Relaxed structures: Ga3Al2Sb5

Films of Ga3Al2Sb5 with (100) faces were cut to different thicknesses. Each has the bulk's composition, and bare surfaces. Indices refer to the conventional cell of the ordered crystal (Imm2). On the cubic axes of the simpler crystal in which Al and Ga aren't told apart, (100) is of the type {110}. The in-plane lattice was held at the bulk's, and all atoms relaxed.

The (100) surface of Ga3Al2Sb5 (Imm2), 4.3 Å film, relaxed in PBEsol (VASP):
20
Lattice="6.1163 0 0 0 21.6927 0 0 0 15.1732" pbc="T T F"
Sb 4.355 0 6.215
Sb 4.349 4.353 6.214
Sb 4.325 8.678 6.198
Sb 4.325 13.014 6.198
Sb 4.349 17.339 6.214
Al 3.312 2.175 7.328
Ga 3.297 6.516 7.305
Ga 3.305 10.846 7.307
Ga 3.297 15.177 7.305
Al 3.312 19.517 7.328
Al 0.254 8.671 7.845
Al 0.254 13.022 7.845
Ga 0.247 0 7.866
Ga 0.239 4.331 7.868
Ga 0.239 17.362 7.868
Sb 1.267 2.168 8.975
Sb 1.291 6.493 8.959
Sb 1.297 10.846 8.958
Sb 1.291 15.2 8.959
Sb 1.267 19.525 8.975

The (100) surface of Ga3Al2Sb5 (Imm2), 6.5 Å film, relaxed in PBEsol (VASP):
30
Lattice="6.1163 0 0 0 21.6927 0 0 0 17.3465" pbc="T T F"
Sb 4.666 0 6.237
Sb 4.647 4.36 6.235
Sb 4.6 8.678 6.237
Sb 4.6 13.015 6.237
Sb 4.647 17.333 6.235
Al 3.321 2.174 6.96
Ga 3.293 6.504 6.959
Ga 3.297 10.846 6.975
Ga 3.293 15.189 6.959
Al 3.321 19.519 6.96
Ga 5.798 0 8.673
Sb 1.279 2.163 8.673
Ga 5.792 4.326 8.673
Sb 1.272 6.489 8.673
Al 5.78 8.668 8.673
Sb 1.262 10.846 8.673
Al 5.78 13.025 8.673
Sb 1.272 15.203 8.673
Ga 5.792 17.367 8.673
Sb 1.279 19.53 8.673
Al 3.321 2.174 10.387
Ga 3.293 6.504 10.387
Ga 3.297 10.846 10.371
Ga 3.293 15.189 10.387
Al 3.321 19.519 10.387
Sb 4.666 0 11.11
Sb 4.647 4.36 11.111
Sb 4.6 8.678 11.11
Sb 4.6 13.015 11.11
Sb 4.647 17.333 11.111

The (100) surface of Ga3Al2Sb5 (Imm2), 8.7 Å film, relaxed in PBEsol (VASP):
40
Lattice="6.1163 0 0 0 21.6927 0 0 0 19.5197" pbc="T T F"
Sb 4.655 0 6.21
Sb 4.644 4.352 6.214
Sb 4.594 8.673 6.177
Sb 4.594 13.019 6.177
Sb 4.644 17.341 6.214
Al 3.394 2.17 7.078
Ga 3.372 6.505 7.053
Ga 3.379 10.846 7.052
Ga 3.372 15.188 7.053
Al 3.394 19.523 7.078
Al 5.915 8.669 8.513
Al 5.915 13.024 8.513
Ga 5.921 0 8.558
Ga 5.935 4.334 8.551
Ga 5.935 17.359 8.551
Sb 1.364 6.498 8.748
Sb 1.358 10.846 8.733
Sb 1.364 15.195 8.748
Sb 1.353 2.163 8.764
Sb 1.353 19.53 8.764
Sb 4.416 0 10.786
Sb 4.422 4.349 10.772
Sb 4.411 8.683 10.755
Sb 4.411 13.009 10.755
Sb 4.422 17.344 10.772
Al 2.857 2.178 11.006
Ga 2.876 6.513 10.969
Ga 2.862 10.846 10.962
Ga 2.876 15.18 10.969
Al 2.857 19.515 11.006
Al 0.336 8.676 12.442
Al 0.336 13.016 12.442
Ga 0.321 0 12.467
Ga 0.314 4.342 12.466
Ga 0.314 17.351 12.466
Sb 1.536 2.173 13.343
Sb 1.586 6.495 13.306
Sb 1.596 10.846 13.31
Sb 1.586 15.198 13.306
Sb 1.536 19.52 13.343
